Relaxed structures: Li2GaAlO4

Biaxial strain was applied to Li2GaAlO4 in the (001) plane. Positive strain is tensile. Indices refer to the conventional cell of the ordered crystal (C2221). On the tetragonal axes of the simpler crystal in which Al and Ga aren't told apart, (001) is of the type {001}. The atoms and the rest of the lattice relaxed, so that the only stress is the imposed one.

Li2GaAlO4 (C2221), -2% biaxial strain in the (001) plane, relaxed in PBE (VASP):
{"group": "C222_1", "cell": {"a": 7.308, "b": 7.377, "c": 6.474}, "sites": [["Al", "4a", 0.1752, 0.5, 0], ["Ga", "4b", 0, 0.1764, 0.25], ["Li", "4a", 0.1874, 0.5, 0.5], ["Li", "4b", 0, 0.1883, 0.75], ["O", "8c", 0.0195, 0.3145, 0.0124], ["O", "8c", 0.193, 0.0101, 0.271]]}

Li2GaAlO4 (C2221), -1% biaxial strain in the (001) plane, relaxed in PBE (VASP):
{"group": "C222_1", "cell": {"a": 7.383, "b": 7.452, "c": 6.416}, "sites": [["Al", "4a", 0.1754, 0.5, 0], ["Ga", "4b", 0, 0.1761, 0.25], ["Li", "4a", 0.1856, 0.5, 0.5], ["Li", "4b", 0, 0.187, 0.75], ["O", "8c", 0.0209, 0.3162, 0.0125], ["O", "8c", 0.1914, 0.0111, 0.2707]]}

Li2GaAlO4 (C2221), +1% biaxial strain in the (001) plane, relaxed in PBE (VASP):
{"group": "C222_1", "cell": {"a": 7.532, "b": 7.603, "c": 6.313}, "sites": [["Al", "4a", 0.1761, 0.5, 0.5], ["Ga", "4b", 0, 0.1759, 0.75], ["Li", "4a", 0.1825, 0.5, 0], ["Li", "4b", 0, 0.1851, 0.25], ["O", "8c", 0.024, 0.3192, 0.5128], ["O", "8c", 0.1884, 0.0137, 0.7702]]}

Li2GaAlO4 (C2221), +2% biaxial strain in the (001) plane, relaxed in PBE (VASP):
{"group": "C222_1", "cell": {"a": 7.606, "b": 7.678, "c": 6.268}, "sites": [["Al", "4a", 0.1765, 0.5, 0], ["Ga", "4b", 0, 0.176, 0.25], ["Li", "4a", 0.1812, 0.5, 0.5], ["Li", "4b", 0, 0.1843, 0.75], ["O", "8c", 0.0256, 0.3205, 0.013], ["O", "8c", 0.187, 0.0151, 0.27]]}

Li2GaAlO4 (C2221), +2% biaxial strain in the (001) plane, other dimensions held, relaxed in PBE (VASP):
{"group": "C222_1", "cell": {"a": 7.606, "b": 7.678, "c": 6.362}, "sites": [["Al", "4a", 0.1772, 0.5, 0], ["Ga", "4b", 0, 0.177, 0.25], ["Li", "4a", 0.1821, 0.5, 0.5], ["Li", "4b", 0, 0.1851, 0.75], ["O", "8c", 0.0262, 0.32, 0.0145], ["O", "8c", 0.1875, 0.0161, 0.2717]]}
